Ti3VCN (Imm2)

The starting structure is that of Ti2N (I4_1/amd), with 1/2 of the N replaced by C and 1/4 of the Ti replaced by V in one ordered arrangement.

How was it computed?
VASP relaxed the cell in PBE, with PBE PAW potentials (C, N, Ti_sv, V_sv), a 520 eV cutoff, Gaussian smearing of 0.1 eV. A copy was also relaxed with the machine-learned potential PET-OMAD-S.

Computing times, on virtual CPUs of a shared server
Method | k-points | One run
PBE (VASP) | 12×12×12 | 6 min on 4 CPUs
PET-OMAD-S | n/a | under 1 s on 1 CPU
One run is the wall time to compute the 6-atom cell from scratch, at fixed geometry with those k-points, plus any analysis of its bands, orbitals and charges, which differs between methods.

The density of states is a broadened average over interpolated bands, and can be 20% or more from the value at the Fermi level itself. The formation energy's elemental references include diamond-cubic C.

Where are the atoms?
The crystal is orthorhombic (Imm2). Its primitive cell in JSON:
{"lattice_angstrom": [[-2.1165, 2.0302, 4.3823], [2.1165, -2.0302, 4.3823], [2.1165, 2.0302, -4.3823]], "species": ["C", "N", "Ti", "Ti", "Ti", "V"], "fractional": [[0.2488, 0.7488, 0.5], [0.9997, 0.9997, 0.0], [0.4838, 0.9838, 0.5], [0.2332, 0.2332, 0.0], [0.013, 0.513, 0.5], [0.7714, 0.7714, 0.0]]}

What does the calculation predict?
Method | Formation energy (eV/atom) | Volume per atom (Å³) | Bulk modulus (GPa) | Density of states at E_F (states/eV per atom)
PBE | −0.926 | 12.55 | n/a | 0.53
PET-OMAD-S | −1.014 | 12.15 | 170 | n/a

It has no band gap in PBE, and the states at the Fermi level are mainly Ti d and V d.

What is known of its stability?
At 0 K, PET-OMAD-S finds no imaginary vibration in a supercell of 48 atoms.